Relaxed structures: Sr2PdZn5

In Sr2PdZn5, one Zn atom in 20 (3-fold site) was replaced by Ni, Cu or Ga. All runs used one cell of 32 atoms, in which the atoms and the lattice relaxed.

Sr2PdZn5 (P21/m), relaxed in PBEsol:
{"group": "P2_1/m", "cell": {"a": 4.473, "b": 9.053, "c": 8.407, "beta": 105.34}, "sites": [["Pd", "2e", 0.4373, 0.25, 0.8759], ["Sr", "2a", 0, 0, 0], ["Sr", "2e", 0.1969, 0.75, 0.3934], ["Zn", "2e", 0.4026, 0.75, 0.808], ["Zn", "4f", 0.1865, 0.1119, 0.3734], ["Zn", "4f", 0.3448, 0.016, 0.6898]]}

Sr2PdZn5 (P21/m), relaxed in r2SCAN:
{"group": "P2_1/m", "cell": {"a": 4.51, "b": 9.121, "c": 8.52, "beta": 105.28}, "sites": [["Pd", "2e", 0.4375, 0.25, 0.8761], ["Sr", "2a", 0, 0, 0], ["Sr", "2e", 0.1972, 0.75, 0.3941], ["Zn", "2e", 0.4027, 0.75, 0.8088], ["Zn", "4f", 0.1855, 0.1125, 0.3716], ["Zn", "4f", 0.3451, 0.0147, 0.6902]]}

Sr2PdZn5 (P21/m), relaxed in HSE03:
{"group": "P2_1/m", "cell": {"a": 4.592, "b": 9.252, "c": 8.643, "beta": 105.33}, "sites": [["Pd", "2e", 0.437, 0.25, 0.8749], ["Sr", "2a", 0, 0, 0], ["Sr", "2e", 0.1974, 0.75, 0.3943], ["Zn", "2e", 0.4039, 0.75, 0.8125], ["Zn", "4f", 0.1859, 0.1115, 0.3726], ["Zn", "4f", 0.3461, 0.0171, 0.6919]]}

Sr2PdZn5 (P21/m), relaxed in HSE06:
{"group": "P2_1/m", "cell": {"a": 4.59, "b": 9.247, "c": 8.634, "beta": 105.34}, "sites": [["Pd", "2e", 0.4369, 0.25, 0.8746], ["Sr", "2a", 0, 0, 0], ["Sr", "2e", 0.1974, 0.75, 0.3943], ["Zn", "2e", 0.4037, 0.75, 0.8124], ["Zn", "4f", 0.1858, 0.1117, 0.3724], ["Zn", "4f", 0.3458, 0.017, 0.6913]]}

Ni substituting for Zn (3-fold site) in Sr2PdZn5 (P21/m), 1 in 20, relaxed in PBEsol:
32
Lattice="-2.2186 8.0478 0 8.8922 0.0048 0 -4.4461 -0.0024 -9.0636" pbc="T T T"
Sr 4.44 0.016 -9.054
Sr -2.208 8.046 -9.024
Zn -2.208 2.466 -8.89
Zn 2.208 2.537 -8.924
Zn -2.279 5.082 -8.025
Zn 2.284 5.1 -8.022
Pd -2.21 0.87 -6.798
Pd 2.221 1.032 -6.798
Sr 4.459 3.144 -6.798
Sr -0.015 3.188 -6.798
Ni -4.45 6.256 -6.798
Zn 0.041 6.518 -6.798
Zn -2.279 5.082 -5.571
Zn 2.284 5.1 -5.574
Zn -2.208 2.466 -4.705
Zn 2.208 2.537 -4.671
Sr -2.208 8.046 -4.572
Sr 4.44 0.016 -4.541
Zn 0.003 5.52 -4.409
Zn 4.448 5.642 -4.433
Zn 4.456 3.045 -3.554
Zn -0.01 2.953 -3.471
Zn 2.217 1.555 -2.261
Zn 6.663 1.557 -2.271
Sr -2.221 4.892 -2.272
Sr 2.225 4.894 -2.26
Pd -0.002 7.041 -2.283
Pd 4.444 7.043 -2.249
Zn 4.436 2.955 -1.061
Zn 0.01 3.042 -0.978
Zn 4.449 5.522 -0.123
Zn 0.001 5.64 -0.099

Ni substituting for Zn (3-fold site) in Sr2PdZn5 (P21/m), 1 in 20, relaxed in r2SCAN:
32
Lattice="-2.2357 8.1628 0 8.9616 0.0052 0 -4.4808 -0.0026 -9.1354" pbc="T T T"
Sr 0.012 0.002 -9.101
Sr 4.473 0.015 -9.124
Zn -2.227 2.496 -8.976
Zn 2.227 2.572 -9.003
Zn -2.297 5.176 -8.082
Zn 2.301 5.185 -8.08
Pd -2.227 0.889 -6.852
Pd 2.239 1.046 -6.852
Sr -0.019 3.242 -6.852
Sr 4.498 3.197 -6.852
Ni -4.484 6.328 -6.852
Zn 0.042 6.621 -6.852
Zn -2.297 5.176 -5.621
Zn 2.301 5.185 -5.623
Zn -2.227 2.496 -4.727
Zn 2.227 2.572 -4.7
Sr 0.012 0.002 -4.602
Sr 4.473 0.015 -4.579
Zn 0.003 5.612 -4.454
Zn 4.482 5.72 -4.482
Zn 4.49 3.061 -3.567
Zn -0.008 2.988 -3.501
Zn 2.233 1.569 -2.282
Zn 6.714 1.571 -2.286
Sr -2.238 4.955 -2.291
Sr 2.243 4.958 -2.276
Pd -0.001 7.144 -2.292
Pd 4.48 7.147 -2.276
Zn 4.473 2.991 -1.067
Zn 0.009 3.059 -1.001
Zn 4.484 5.615 -0.114
Zn 0.002 5.718 -0.086

Ni substituting for Zn (3-fold site) in Sr2PdZn5 (P21/m), 1 in 20, relaxed in HSE03:
32
Lattice="-2.2741 8.2924 0 9.1134 0.0047 0 -4.5567 -0.0023 -9.2554" pbc="T T T"
Sr 0.011 0.004 -9.211
Sr 4.551 0.015 -9.232
Zn -2.262 2.528 -9.067
Zn 2.263 2.598 -9.099
Zn -2.343 5.25 -8.196
Zn 2.349 5.26 -8.193
Pd -2.262 0.934 -6.942
Pd 2.277 1.07 -6.942
Sr -0.017 3.302 -6.942
Sr 4.573 3.256 -6.942
Ni -4.576 6.351 -6.942
Zn 0.033 6.757 -6.942
Zn -2.343 5.25 -5.687
Zn 2.349 5.26 -5.69
Zn -2.262 2.528 -4.816
Zn 2.263 2.598 -4.784
Sr 0.011 0.004 -4.673
Sr 4.551 0.015 -4.651
Zn 0.003 5.712 -4.492
Zn 4.56 5.845 -4.526
Zn -0.009 3.041 -3.551
Zn 4.566 3.124 -3.626
Zn 2.273 1.561 -2.308
Zn 6.829 1.564 -2.32
Sr -2.276 5.039 -2.321
Sr 2.281 5.041 -2.307
Pd -0.001 7.25 -2.326
Pd 4.555 7.252 -2.301
Zn 4.548 3.044 -1.076
Zn 0.01 3.121 -1.002
Zn 4.56 5.715 -0.136
Zn 0.003 5.843 -0.102

Ni substituting for Zn (3-fold site) in Sr2PdZn5 (P21/m), 1 in 20, relaxed in HSE06:
32
Lattice="-2.274 8.2759 0 9.1148 0.0052 0 -4.5574 -0.0026 -9.2508" pbc="T T T"
Sr 0.013 0.004 -9.205
Sr 4.551 0.016 -9.228
Zn -2.262 2.529 -9.063
Zn 2.263 2.601 -9.096
Zn -2.342 5.24 -8.19
Zn 2.349 5.25 -8.188
Pd -2.262 0.936 -6.938
Pd 2.278 1.073 -6.938
Sr -0.018 3.296 -6.938
Sr 4.575 3.252 -6.938
Ni -4.579 6.335 -6.938
Zn 0.035 6.743 -6.938
Zn -2.342 5.24 -5.686
Zn 2.349 5.25 -5.689
Zn -2.262 2.529 -4.813
Zn 2.263 2.601 -4.78
Sr 0.013 0.004 -4.671
Sr 4.551 0.016 -4.649
Zn 0.004 5.693 -4.491
Zn 4.561 5.83 -4.528
Zn 4.568 3.121 -3.625
Zn -0.009 3.032 -3.545
Zn 2.273 1.558 -2.306
Zn 6.83 1.56 -2.319
Sr -2.276 5.027 -2.32
Sr 2.282 5.03 -2.305
Pd -0.001 7.23 -2.325
Pd 4.556 7.233 -2.301
Zn 4.548 3.035 -1.08
Zn 0.011 3.118 -1.001
Zn 4.561 5.695 -0.134
Zn 0.004 5.827 -0.098

Cu substituting for Zn (3-fold site) in Sr2PdZn5 (P21/m), 1 in 20, relaxed in PBEsol:
32
Lattice="-2.2277 8.0797 0 8.9294 0.0051 0 -4.4647 -0.0025 -9.0416" pbc="T T T"
Sr 4.469 0.002 -9.024
Sr -2.229 8.078 -9.018
Zn -2.227 2.497 -8.887
Zn 2.229 2.524 -8.896
Zn -2.25 5.082 -8.021
Zn 2.257 5.084 -8.02
Pd -2.222 0.955 -6.781
Pd 2.234 1.016 -6.781
Sr -0.009 3.189 -6.781
Sr 4.475 3.176 -6.781
Cu -4.461 6.395 -6.781
Zn 0.013 6.535 -6.781
Zn -2.25 5.082 -5.542
Zn 2.257 5.084 -5.543
Zn -2.227 2.496 -4.675
Zn 2.229 2.524 -4.666
Sr 4.469 0.002 -4.538
Sr -2.229 8.078 -4.545
Zn 0.002 5.566 -4.382
Zn 4.468 5.616 -4.405
Zn -0.002 3.003 -3.496
Zn 4.467 3.03 -3.522
Zn 2.231 1.555 -2.262
Zn 6.696 1.558 -2.259
Sr -2.23 4.906 -2.263
Sr 2.235 4.909 -2.257
Pd -0.001 7.077 -2.262
Pd 4.464 7.08 -2.259
Zn 0.002 3.027 -0.999
Zn 4.463 3.006 -1.025
Zn 0.003 5.614 -0.116
Zn 4.467 5.568 -0.139

Cu substituting for Zn (3-fold site) in Sr2PdZn5 (P21/m), 1 in 20, relaxed in r2SCAN:
32
Lattice="-2.2462 8.1933 0 9.0044 0.0055 0 -4.5022 -0.0027 -9.108" pbc="T T T"
Sr -0.001 0.001 -9.089
Sr 2.26 8.194 -9.089
Zn -2.248 2.527 -8.967
Zn 2.25 2.556 -8.971
Zn -2.266 5.171 -8.075
Zn 2.272 5.166 -8.075
Pd -2.241 0.974 -6.831
Pd 2.254 1.028 -6.831
Sr -0.011 3.239 -6.831
Sr 4.514 3.231 -6.831
Cu -4.492 6.489 -6.831
Zn 0.011 6.633 -6.831
Zn -2.266 5.171 -5.587
Zn 2.272 5.166 -5.587
Zn -2.248 2.527 -4.695
Zn 2.25 2.556 -4.691
Sr -0.001 0.001 -4.573
Sr 2.26 8.194 -4.573
Zn 4.505 5.696 -4.451
Zn 0.003 5.654 -4.424
Zn 0 3.039 -3.523
Zn 4.503 3.048 -3.535
Zn 2.249 1.569 -2.281
Zn 6.751 1.572 -2.273
Sr -2.249 4.969 -2.281
Sr 2.254 4.972 -2.273
Pd 0 7.18 -2.274
Pd 4.502 7.182 -2.28
Zn 0.001 3.045 -1.019
Zn 4.502 3.041 -1.031
Zn 0.003 5.693 -0.103
Zn 4.505 5.656 -0.13

Cu substituting for Zn (3-fold site) in Sr2PdZn5 (P21/m), 1 in 20, relaxed in HSE03:
32
Lattice="-2.287 8.3218 0 9.1684 0.0056 0 -4.5842 -0.0028 -9.2311" pbc="T T T"
Sr -0.005 0 -9.208
Sr 2.304 8.323 -9.209
Zn -2.288 2.559 -9.065
Zn 2.291 2.577 -9.069
Zn -2.304 5.239 -8.195
Zn 2.311 5.234 -8.195
Pd -2.282 1.016 -6.923
Pd 2.297 1.048 -6.923
Sr -0.008 3.291 -6.923
Sr 4.595 3.289 -6.923
Cu -4.574 6.607 -6.923
Zn 0.006 6.765 -6.923
Zn -2.304 5.239 -5.651
Zn 2.311 5.234 -5.652
Zn -2.288 2.559 -4.782
Zn 2.291 2.577 -4.777
Sr -0.005 0 -4.639
Sr 2.304 8.323 -4.638
Zn 0.002 5.759 -4.459
Zn 4.588 5.798 -4.488
Zn 0.001 3.096 -3.58
Zn 4.583 3.107 -3.593
Zn 2.292 1.562 -2.31
Zn 6.876 1.564 -2.305
Sr -2.29 5.046 -2.311
Sr 2.294 5.049 -2.304
Pd -0.001 7.285 -2.303
Pd 4.583 7.287 -2.313
Zn -0.001 3.105 -1.023
Zn 4.585 3.099 -1.035
Zn 4.587 5.762 -0.157
Zn 0.003 5.795 -0.127

Cu substituting for Zn (3-fold site) in Sr2PdZn5 (P21/m), 1 in 20, relaxed in HSE06:
32
Lattice="-2.2867 8.3112 0 9.1673 0.0057 0 -4.5836 -0.0028 -9.2238" pbc="T T T"
Sr -0.004 0 -9.201
Sr 2.303 8.312 -9.202
Zn -2.288 2.561 -9.059
Zn 2.291 2.58 -9.063
Zn -2.303 5.234 -8.188
Zn 2.311 5.228 -8.187
Pd -2.282 1.017 -6.918
Pd 2.297 1.049 -6.918
Sr -0.008 3.286 -6.918
Sr 4.594 3.285 -6.918
Cu -4.573 6.597 -6.918
Zn 0.005 6.755 -6.918
Zn -2.303 5.234 -5.648
Zn 2.311 5.228 -5.649
Zn -2.288 2.561 -4.777
Zn 2.291 2.58 -4.773
Sr -0.004 0 -4.635
Sr 2.303 8.312 -4.634
Zn 0.002 5.746 -4.457
Zn 4.587 5.785 -4.486
Zn 0.001 3.091 -3.576
Zn 4.583 3.103 -3.589
Zn 2.292 1.56 -2.309
Zn 6.875 1.563 -2.303
Sr -2.29 5.039 -2.31
Sr 2.294 5.042 -2.302
Pd -0.001 7.273 -2.301
Pd 4.583 7.276 -2.311
Zn -0.001 3.1 -1.023
Zn 4.585 3.094 -1.036
Zn 4.586 5.749 -0.155
Zn 0.004 5.782 -0.125

Ga substituting for Zn (3-fold site) in Sr2PdZn5 (P21/m), 1 in 20, relaxed in PBEsol:
32
Lattice="-2.2226 8.1317 0 8.913 0.0063 0 -4.4565 -0.0031 -9.061" pbc="T T T"
Zn -2.224 2.524 -8.896
Zn 2.226 2.518 -8.921
Zn -2.229 5.101 -8.043
Zn 2.237 5.102 -8.043
Pd -2.228 0.967 -6.796
Pd 2.23 1 -6.796
Sr 0.008 3.196 -6.796
Sr 4.454 3.182 -6.796
Ga -4.459 6.582 -6.796
Zn -0.001 6.563 -6.796
Zn -2.229 5.101 -5.548
Zn 2.237 5.102 -5.549
Zn -2.224 2.524 -4.695
Zn 2.226 2.518 -4.671
Sr 0.001 0.003 -4.53
Sr 4.456 0.01 -4.512
Zn 0.004 5.612 -4.387
Zn 4.46 5.612 -4.378
Zn -0.004 3.013 -3.5
Zn 4.462 3.058 -3.535
Zn 2.239 1.576 -2.253
Zn 6.695 1.579 -2.277
Sr -2.226 4.935 -2.265
Sr 2.231 4.938 -2.266
Pd 0.004 7.133 -2.269
Pd 4.461 7.136 -2.262
Zn 4.452 3.016 -1.031
Zn 0.006 3.055 -0.996
Zn 0.003 5.609 -0.152
Zn 4.461 5.615 -0.143
Sr 0 0.007 -0.018
Sr 4.458 0.006 -0.001

Ga substituting for Zn (3-fold site) in Sr2PdZn5 (P21/m), 1 in 20, relaxed in r2SCAN:
32
Lattice="-2.2413 8.2489 0 8.9838 0.0051 0 -4.4919 -0.0026 -9.1241" pbc="T T T"
Sr -0.003 0.001 -9.119
Zn 2.242 2.549 -8.995
Zn -2.24 2.559 -8.967
Zn -2.248 5.191 -8.093
Zn 2.255 5.194 -8.093
Pd -2.246 0.975 -6.843
Pd 2.248 1.013 -6.843
Sr 4.49 3.234 -6.843
Sr 0.008 3.251 -6.843
Ga -4.499 6.68 -6.843
Zn 0.002 6.668 -6.843
Zn -2.248 5.191 -5.593
Zn 2.255 5.194 -5.594
Zn 2.242 2.549 -4.691
Zn -2.24 2.559 -4.719
Sr -0.003 0.001 -4.567
Sr 4.495 0.012 -4.544
Zn 0.003 5.702 -4.431
Zn 4.495 5.696 -4.421
Zn 4.498 3.091 -3.56
Zn -0.006 3.028 -3.512
Zn 2.256 1.591 -2.267
Zn 6.748 1.594 -2.295
Sr -2.244 4.998 -2.281
Sr 2.248 5 -2.281
Pd 0.003 7.236 -2.285
Pd 4.495 7.239 -2.277
Zn 4.486 3.031 -1.05
Zn 0.006 3.089 -1.002
Zn 0.003 5.694 -0.141
Zn 4.495 5.704 -0.131
Sr 0.003 0.009 -0.018

Ga substituting for Zn (3-fold site) in Sr2PdZn5 (P21/m), 1 in 20, relaxed in HSE03:
32
Lattice="-2.28 8.3554 0 9.1444 0.0067 0 -4.5722 -0.0034 -9.2559" pbc="T T T"
Sr -0.004 0.001 -9.246
Zn -2.28 2.576 -9.068
Zn 2.282 2.573 -9.102
Zn -2.293 5.253 -8.216
Zn 2.302 5.256 -8.216
Pd -2.287 0.981 -6.942
Pd 2.287 1.043 -6.942
Sr 0.008 3.299 -6.942
Sr 4.571 3.28 -6.942
Ga -4.581 6.789 -6.942
Zn 0.001 6.788 -6.942
Zn -2.293 5.253 -5.667
Zn 2.302 5.256 -5.668
Zn -2.28 2.576 -4.815
Zn 2.282 2.573 -4.782
Sr -0.004 0.001 -4.637
Sr 4.577 0.012 -4.612
Zn 0.005 5.783 -4.473
Zn 4.576 5.794 -4.469
Zn -0.007 3.072 -3.569
Zn 4.58 3.144 -3.624
Zn 2.3 1.58 -2.301
Zn 6.872 1.583 -2.327
Sr -2.284 5.06 -2.314
Sr 2.289 5.063 -2.314
Pd 0.006 7.316 -2.32
Pd 4.578 7.32 -2.308
Zn 4.565 3.075 -1.059
Zn 0.008 3.141 -1.004
Zn 0.004 5.79 -0.159
Zn 4.577 5.786 -0.155
Sr 0.005 0.009 -0.016

Ga substituting for Zn (3-fold site) in Sr2PdZn5 (P21/m), 1 in 20, relaxed in HSE06:
32
Lattice="-2.278 8.348 0 9.1363 0.0067 0 -4.5681 -0.0034 -9.2502" pbc="T T T"
Sr -0.006 0.001 -9.24
Zn -2.277 2.581 -9.062
Zn 2.28 2.576 -9.097
Zn -2.292 5.25 -8.21
Zn 2.3 5.25 -8.209
Pd -2.287 0.979 -6.938
Pd 2.286 1.042 -6.938
Sr 0.008 3.294 -6.938
Sr 4.568 3.278 -6.938
Ga -4.576 6.78 -6.938
Zn -0.001 6.779 -6.938
Zn -2.292 5.25 -5.665
Zn 2.3 5.25 -5.667
Zn -2.277 2.581 -4.814
Zn 2.279 2.576 -4.778
Sr -0.006 0.001 -4.636
Sr 4.575 0.013 -4.61
Zn 0.005 5.772 -4.472
Zn 4.572 5.785 -4.468
Zn -0.006 3.065 -3.564
Zn 4.576 3.142 -3.621
Zn 2.298 1.581 -2.298
Zn 6.866 1.585 -2.327
Sr -2.281 5.056 -2.313
Sr 2.287 5.059 -2.312
Pd 0.006 7.309 -2.319
Pd 4.574 7.312 -2.306
Zn 4.562 3.068 -1.062
Zn 0.008 3.139 -1.004
Zn 0.004 5.781 -0.157
Zn 4.573 5.776 -0.153
Sr 0.007 0.009 -0.016
